Relaxed structures: MnSnTa2O8

In MnSnTa2O8, the spins of the Mn atoms were started parallel, alternating in sign from one plane of Mn to the next, or absent. Indices refer to the conventional cell of the ordered crystal (C2/m). The atoms, the lattice and the sizes of the moments relaxed in each state.

MnSnTa2O8 (C2/m), spins ferromagnetic, relaxed in PBEsol (VASP):
{"group": "C2/m", "cell": {"a": 8.793, "b": 5.944, "c": 6.606, "beta": 92.69}, "sites": [["Mn", "2c", 0, 0, 0.5], ["O", "4i", 0.2288, 0, 0.535], ["O", "4i", 0.2298, 0, 0.9775], ["O", "8j", 0.024, 0.236, 0.2323], ["Sn", "2a", 0, 0, 0], ["Ta", "4i", 0.1475, 0.5, 0.2401]]}

MnSnTa2O8 (C2/m), spins alternating (001) planes, relaxed in PBEsol (VASP):
{"group": "C2/m", "cell": {"a": 8.792, "b": 5.943, "c": 6.604, "beta": 92.68}, "sites": [["Mn", "2c", 0, 0, 0.5], ["O", "4i", 0.2289, 0, 0.5349], ["O", "4i", 0.2299, 0, 0.9775], ["O", "8j", 0.024, 0.236, 0.2324], ["Sn", "2a", 0, 0, 0], ["Ta", "4i", 0.1474, 0.5, 0.2402]]}

MnSnTa2O8 (C2/m), spins alternating (010) planes, relaxed in PBEsol (VASP):
{"group": "C2/m", "cell": {"a": 8.786, "b": 5.943, "c": 6.604, "beta": 92.67}, "sites": [["Mn", "2c", 0, 0, 0.5], ["O", "4i", 0.2288, 0, 0.5348], ["O", "4i", 0.23, 0, 0.9775], ["O", "8j", 0.0238, 0.2359, 0.2325], ["Sn", "2a", 0, 0, 0], ["Ta", "4i", 0.1473, 0.5, 0.2403]]}

MnSnTa2O8 (started in C2/m), spins alternating (110) planes, relaxed in PBEsol (VASP):
{"group": "P-1", "cell": {"a": 5.303, "b": 5.306, "c": 6.604, "alpha": 87.77, "beta": 87.81, "gamma": 68.14}, "sites": [["Mn", "1b", 0, 0, 0.5], ["O", "2i", 0.2125, 0.74, 0.2322], ["O", "2i", 0.2287, 0.229, 0.4651], ["O", "2i", 0.23, 0.23, 0.0225], ["O", "2i", 0.2596, 0.7882, 0.7674], ["Sn", "1a", 0, 0, 0], ["Ta", "2i", 0.3527, 0.3526, 0.2403]]}

MnSnTa2O8 (C2/m), no spin, relaxed in PBEsol (VASP):
{"group": "C2/m", "cell": {"a": 8.764, "b": 5.72, "c": 6.371, "beta": 90.52}, "sites": [["Mn", "2c", 0, 0, 0.5], ["O", "4i", 0.217, 0, 0.4844], ["O", "4i", 0.24, 0, 0.0323], ["O", "8j", 0.0179, 0.2266, 0.7316], ["Sn", "2a", 0, 0, 0], ["Ta", "4i", 0.1466, 0.5, 0.7262]]}
